Relaxed structures: CuRh2Se4

In CuRh2Se4, every Se atom was replaced by O, S or Te. Each began in the structure of CuRh2Se4, and the atoms and the lattice relaxed within its symmetry.

CuRh2Se4 (Fd-3m), relaxed in LDA (Quantum ESPRESSO):
{"group": "Fd-3m", "origin": 2, "cell": {"a": 10.137}, "sites": [["Cu", "8b", 0.125, 0.125, 0.625], ["Rh", "16c", 0, 0, 0], ["Se", "32e", 0.0087, 0.0087, 0.2413]]}

CuRh2S4 (Fd-3m), relaxed in r2SCAN (VASP):
{"group": "Fd-3m", "origin": 2, "cell": {"a": 9.805}, "sites": [["Cu", "8b", 0.125, 0.125, 0.625], ["Rh", "16c", 0, 0, 0], ["S", "32e", 0.0089, 0.0089, 0.2411]]}

CuRh2Te4 (Fd-3m), relaxed in PBEsol (VASP):
{"group": "Fd-3m", "origin": 2, "cell": {"a": 10.923}, "sites": [["Cu", "8a", 0.125, 0.125, 0.125], ["Rh", "16d", 0, 0, 0.5], ["Te", "32e", 0.0098, 0.0098, 0.7402]]}

CuRh2Te4 (Fd-3m), relaxed in LDA (Quantum ESPRESSO):
{"group": "Fd-3m", "origin": 2, "cell": {"a": 10.884}, "sites": [["Cu", "8a", 0.125, 0.125, 0.125], ["Rh", "16d", 0, 0, 0.5], ["Te", "32e", 0.0091, 0.0091, 0.7409]]}

CuRh2S4 (Fd-3m), held on the lattice of CuRh2Se4, relaxed in r2SCAN (VASP):
{"group": "Fd-3m", "origin": 2, "cell": {"a": 10.308}, "sites": [["Cu", "8a", 0.125, 0.125, 0.125], ["Rh", "16d", 0, 0, 0.5], ["S", "32e", 0.0135, 0.0135, 0.7365]]}

CuRh2S4 (Fd-3m), held on the lattice of CuRh2Se4, relaxed in PBEsol (VASP):
{"group": "Fd-3m", "origin": 2, "cell": {"a": 10.227}, "sites": [["Cu", "8a", 0.125, 0.125, 0.125], ["Rh", "16d", 0, 0, 0.5], ["S", "32e", 0.0141, 0.0141, 0.7359]]}
